Relaxed structures: NbSn2

The crystal structure of NbSn2 was changed from Fddd to P6422, I4/mmm or I4/mcm. The composition was held, and the atoms and the lattice relaxed within each structure's symmetry.

NbSn2 (Fddd), relaxed in r2SCAN (VASP):
{"group": "Fddd", "origin": 2, "cell": {"a": 5.702, "b": 9.869, "c": 19.21}, "sites": [["Nb", "16g", 0.125, 0.125, 0.4977], ["Sn", "16f", 0.125, 0.2936, 0.625], ["Sn", "16g", 0.125, 0.125, 0.0421]]}

NbSn2 (P6422), relaxed in r2SCAN (VASP):
{"group": "P6_422", "cell": {"a": 5.376, "c": 7.447}, "sites": [["Nb", "3c", 0, 0.5, "1/3"], ["Sn", "6i", 0.1673, 0.3346, 0]]}

NbSn2 (I4/mmm), relaxed in r2SCAN (VASP):
{"group": "I4/mmm", "cell": {"a": 3.657, "c": 9.307}, "sites": [["Nb", "2a", 0, 0, 0], ["Sn", "4e", 0, 0, 0.3398]]}

NbSn2 (I4/mmm), relaxed in PBEsol (VASP):
{"group": "I4/mmm", "cell": {"a": 3.625, "c": 9.267}, "sites": [["Nb", "2a", 0, 0, 0], ["Sn", "4e", 0, 0, 0.3398]]}

NbSn2 (I4/mcm), relaxed in r2SCAN (VASP):
{"group": "I4/mcm", "cell": {"a": 6.955, "c": 5.571}, "sites": [["Nb", "4a", 0, 0, 0.25], ["Sn", "8h", 0.1601, 0.3399, 0.5]]}

NbSn2 (I4/mcm), relaxed in PBEsol (VASP):
{"group": "I4/mcm", "cell": {"a": 6.892, "c": 5.521}, "sites": [["Nb", "4a", 0, 0, 0.25], ["Sn", "8h", 0.1599, 0.3401, 0.5]]}
